Relaxed structures: AgInSe2

One point defect at a time was put into AgInSe2: Ag vacancy; In vacancy. The perfect cell has 32 atoms. Its lattice was held, and the atoms relaxed.

A neutral Ag vacancy in AgInSe2 (I-42d), 32-atom cell, relaxed in PBEsol (VASP):
{"group": "I-4", "cell": {"a": 8.575, "c": 23.773}, "sites": [["Ag", "2b", 0, 0, 0.5], ["Ag", "2c", 0, 0.5, 0.25], ["Ag", "2d", 0, 0.5, 0.75], ["Ag", "8g", 0.2344, 0.2485, 0.1208], ["In", "4e", 0, 0, 0.251], ["In", "4f", 0, 0.5, 0.0033], ["In", "8g", 0.2449, 0.7495, 0.1227], ["Se", "8g", 0.0009, 0.7505, 0.813], ["Se", "8g", 0.0028, 0.7481, 0.3142], ["Se", "8g", 0.0035, 0.2513, 0.5629], ["Se", "8g", 0.0069, 0.7663, 0.0555]]}
